Relaxed structures: Ta2O5

Biaxial strain was applied to Ta2O5 in the (001) plane. Positive strain is tensile. The atoms and the rest of the lattice relaxed, so that the only stress is the imposed one.

Ta2O5 (Cmmm), +1.5% biaxial strain in the (001) plane, relaxed in PBE (VASP):
{"group": "Cmmm", "cell": {"a": 3.929, "b": 13.346, "c": 3.885}, "sites": [["O", "2a", 0, 0, 0], ["O", "4i", 0, 0.315, 0], ["O", "4j", 0, 0.1486, 0.5], ["Ta", "4i", 0, 0.1454, 0]]}

Ta2O5 (Cmmm), +3% biaxial strain in the (001) plane, relaxed in PBE (VASP):
{"group": "Cmmm", "cell": {"a": 3.987, "b": 13.543, "c": 3.878}, "sites": [["O", "2a", 0, 0, 0], ["O", "4i", 0, 0.3152, 0], ["O", "4j", 0, 0.1488, 0.5], ["Ta", "4i", 0, 0.1451, 0]]}

Ta2O5 (Cmmm), +4.5% biaxial strain in the (001) plane, relaxed in PBE (VASP):
{"group": "Cmmm", "cell": {"a": 4.045, "b": 13.74, "c": 3.872}, "sites": [["O", "2a", 0, 0, 0], ["O", "4i", 0, 0.3156, 0], ["O", "4j", 0, 0.1491, 0.5], ["Ta", "4i", 0, 0.1446, 0]]}

Ta2O5 (Cmmm), +4.5% biaxial strain in the (001) plane, other dimensions held, relaxed in PBE (VASP):
{"group": "Cmmm", "cell": {"a": 4.045, "b": 13.74, "c": 3.891}, "sites": [["O", "2a", 0, 0, 0], ["O", "4i", 0, 0.3154, 0], ["O", "4j", 0, 0.1485, 0.5], ["Ta", "4i", 0, 0.1446, 0]]}
